Trigonal BaNi2Si from first principles

This crystal was built from BaCu2Si (R-3m) by replacing Cu by Ni.

Method
We optimised the atoms and lattice with plane-wave r2SCAN, keeping the symmetry. For comparison we relaxed it with the hybrid HSE06.

Computing times, on virtual CPUs of a shared AMD EPYC server
Method | k-points | One run
r2SCAN | 10×10×10 | 47 s on 1 CPU
r2SCAN+rVV10 | 10×10×10 | 29 s on 1 CPU
HSE06 | 8×8×8 | 43 s on 4 CPUs
PBEsol+DMFT (w2dynamics) | 12×12×12 | not given
One run is the wall time to compute the 4-atom cell from scratch, at fixed geometry with those k-points, plus any analysis of its bands, orbitals and charges, which differs between methods. DMFT's k-points and times are for primitive cells, which can have fewer atoms, and one run covers its bands and all the iterations of its loop.

The properties listed below are for a state with no moment on Ni. The plasma energy is the unscreened one, from the bands' slopes on the Fermi surface, which was sampled on a fine grid of its own, and not on the k-mesh. It is not the plasmon's energy, which is shifted by transitions between bands. Among metals that have been measured, Drude fits to optical data mostly come within 10% of such values for simple and noble metals. They are up to about 40% lower for transition metals and their compounds, and lower still for strongly correlated ones. The mean over directions is a root mean square, and can be far from the value in any one direction: here the values in the basal plane and along c differ by a factor of up to 3.2. The resistivity is only the part that phonons cause in a perfect, ordered crystal, by the Boltzmann equation with harmonic phonons and no thermal expansion. In tests, half of 74 compounds measured 1.1 to 2 times r2SCAN's value, or 1.2 to 2.1 times PBEsol's, in part from their defects. A quarter measured more, carbides often several times as much, and a few about a third less than was computed. The mean over directions is the inverse of the mean conductivity, and is near a polycrystal's value. HSE06 tends to make a metal's bands too wide and its moments too large, so a GGA is often nearer to measurement.

Structure
{"space_group": "R-3m (No. 166, hexagonal axes)", "abc_angstrom": [4.035, 4.035, 16.726], "angles": [90, 90, 120], "sites": [["Si", "3b", 0, 0, 0.5], ["Ni", "6c", 0, 0, 0.1871], ["Ba", "3a", 0, 0, 0]]}

Stability
At 0 K, r2SCAN finds no imaginary vibration in a supercell of 256 atoms.

Properties
Method | Formation energy (eV/atom) | Volume per atom (Å³) | Resistivity from phonons at 300 K (mean over directions), in μΩ cm | Drude plasma energy (mean over directions), in eV
r2SCAN | −0.443 | 19.66 | 17.9 | 5.08
HSE06 | −0.430 | 19.52 | n/a | n/a

It has no band gap in r2SCAN. It has none in HSE06 either. Dynamical mean-field theory (PBEsol+DMFT in w2dynamics; U = 8.5 eV and J = 0.93 eV on Ni d) describes the paramagnet at 600 K. Such results depend on U and J. The paramagnet is a Fermi liquid. It has a mass enhancement of 1.2 and no large unscreened d moment.